Relaxed structures: Ru2PtNi

In Ru2PtNi, every Ru atom was replaced by Fe, Co or Ir. Each began in the structure of Ru2PtNi, and the atoms and the lattice relaxed within its symmetry.

Fe2PtNi (Pmmm), spin-polarized, relaxed in r2SCAN (VASP):
{"group": "Pmmm", "cell": {"a": 2.662, "b": 3.627, "c": 5.23}, "sites": [["Fe", "2q", 0, 0, 0.2671], ["Ni", "1h", 0.5, 0.5, 0.5], ["Pt", "1f", 0.5, 0.5, 0]]}

Co2PtNi (Pmmm), spin-polarized, relaxed in r2SCAN (VASP):
{"group": "Pmmm", "cell": {"a": 2.593, "b": 3.643, "c": 5.11}, "sites": [["Co", "2q", 0, 0, 0.2696], ["Ni", "1h", 0.5, 0.5, 0.5], ["Pt", "1f", 0.5, 0.5, 0]]}

Fe2PtNi (Pmmm), held on the lattice of Ru2PtNi, spin-polarized, relaxed in r2SCAN (VASP):
{"group": "Pmmm", "cell": {"a": 2.666, "b": 3.791, "c": 5.277}, "sites": [["Fe", "2q", 0, 0, 0.2642], ["Ni", "1h", 0.5, 0.5, 0.5], ["Pt", "1f", 0.5, 0.5, 0]]}

Fe2PtNi (Pmmm), held on the lattice of Ru2PtNi, spin-polarized, relaxed in PBEsol (VASP):
{"group": "Pmmm", "cell": {"a": 2.652, "b": 3.765, "c": 5.246}, "sites": [["Fe", "2q", 0, 0, 0.2633], ["Ni", "1h", 0.5, 0.5, 0.5], ["Pt", "1f", 0.5, 0.5, 0]]}
